Magnetic moments of Tm5Ni2Sb (I4/mcm)

The starting structure is Materials Project mp-1207984.

Method
VASP relaxed the atoms and the lattice in PBE, with PBE PAW potentials (Ni_pv, Sb, Tm_3), a 520 eV cutoff, Gaussian smearing of 0.1 eV and 5×5×5 k-points along the computed cell's own vectors. The spins are collinear and spin–orbit coupling is left out, so no moment has an orbital part. An atom's moment is the part within a sphere round it, so the atoms' moments needn't add up to the cell's.

Computing times, on virtual CPUs of a shared server
Method | k-points | Work | Runs | Total CPU time
PBE (VASP) | 5×5×5 | 1 cell of 16 atoms, relaxed | 6 | 5.9 h
A total includes any relaxation, mostly from another method's geometry, and further runs for band edges, spin states, other properties or references, whose cells and meshes can differ.

The 4f electrons of Tm are frozen in the core, as in Tm³⁺, so no computed moment includes theirs. By Hund's rules the free ion has 7 μB, from spin and orbit together, and a crystal's field can lower that. The PBE formation energy is against the pure elements, each relaxed by the same method, and has no fitted corrections. In a test on known compounds, such values lay typically 0.05 eV per atom from measured enthalpies, and over 0.18 in one case of ten. It doesn't show whether the crystal is stable against other compounds.

Structure
The crystal is tetragonal, I4/mcm (No. 140), with a = 7.511 Å, c = 13.224 Å. These and the sites are of the conventional cell, and the computed one has 16 atoms.

Element | Site | Position | Spin moment in PBE, without the 4f electrons of Tm (μB)
Ni | 8h | 0.1311, 0.3689, 0 | 0.00
Sb | 4a | 0, 0, 1/4 | 0.00
Tm | 4c | 0, 0, 0 | 0.00
Tm | 16l | 0.3429, 0.1571, 0.1366 | 0.00

Results
Net spin moment of the 16-atom cell, without the 4f electrons of Tm: PBE gives 0.00 μB
Formation energy: PBE gives −0.558 eV/atom
Volume: PBE gives 23.31 Å³ per atom

In PBE the state given has no atom with a moment of 0.1 μB or more, and no gap or one of under 0.1 eV. Its spins started with sizes of 1.5 μB on Ni. The crystal was first relaxed from a start with parallel spins, and two other patterns of signs were then tried at that geometry. Both ended with much the same moments as the first. An order that wasn't tried may lie lower. The relaxation kept the symmetry of the atoms and their starting spins. Any distortions of under 0.02 Å were then averaged out.